Relaxed structures: ZrVC2

Films of ZrVC2 with (10-10) faces were cut to different thicknesses. Each has the bulk's composition, and bare surfaces. Indices refer to the conventional cell of the ordered crystal (R-3m). The in-plane lattice was held at the bulk's, and all atoms relaxed.

The (10-10) surface of ZrVC2 (R-3m), 3.6 Å film, relaxed in PBEsol:
16
Lattice="3.1127 0 0 0 15.2068 0 0 0 15.6957" pbc="T T F"
Zr 1.556 4.657 6.612
C 0 13.144 6.707
C 1.556 2.266 6.888
C 0 6.139 6.937
V 1.556 11.988 6.992
Zr 1.556 15.186 7.013
C 1.556 9.856 7.275
V 1.556 7.733 7.645
V 0 2.404 8.05
C 0 0.282 8.421
Zr 0 10.159 8.683
V 0 13.357 8.703
C 1.556 3.999 8.758
C 0 7.872 8.807
C 1.556 12.201 8.989
Zr 0 5.481 9.084

The (10-10) surface of ZrVC2 (R-3m), 4.5 Å film, relaxed in PBEsol:
20
Lattice="3.1127 0 0 0 15.2068 0 0 0 16.5943" pbc="T T F"
V 1.556 12.929 6.367
C 1.556 8.406 6.495
C 1.556 2.605 6.917
Zr 0 9.803 6.871
Zr 1.556 4.879 7.025
C 0 13.956 7.075
C 1.556 11.455 7.522
C 0 6.258 7.659
V 0 2.632 8.02
Zr 1.556 0 8.297
V 1.556 7.603 8.297
V 0 12.575 8.574
C 0 8.949 8.935
C 1.556 3.752 9.072
C 0 1.251 9.519
Zr 1.556 10.328 9.569
Zr 0 5.404 9.724
C 1.556 12.602 9.678
C 1.556 6.801 10.1
V 1.556 2.278 10.227

The (10-10) surface of ZrVC2 (R-3m), 5.4 Å film, relaxed in PBEsol:
24
Lattice="3.1127 0 0 0 15.2068 0 0 0 17.4929" pbc="T T F"
C 1.556 3.025 6.501
V 1.556 12.559 6.675
Zr 1.556 5.207 6.81
C 1.556 8.505 6.833
C 0 13.675 7.046
Zr 0 9.911 7.334
V 0 2.742 7.586
C 0 6.346 7.723
Zr 1.556 15.18 7.941
C 1.556 11.44 8.19
V 1.556 7.605 8.432
C 1.556 3.814 8.599
C 0 1.255 8.894
V 0 12.67 9.061
C 0 8.836 9.302
Zr 0 5.096 9.552
C 1.556 13.93 9.77
V 1.556 2.327 9.907
Zr 1.556 10.364 10.159
C 1.556 6.601 10.446
C 0 11.77 10.66
Zr 0 15.069 10.683
V 0 7.717 10.818
C 0 2.044 10.992
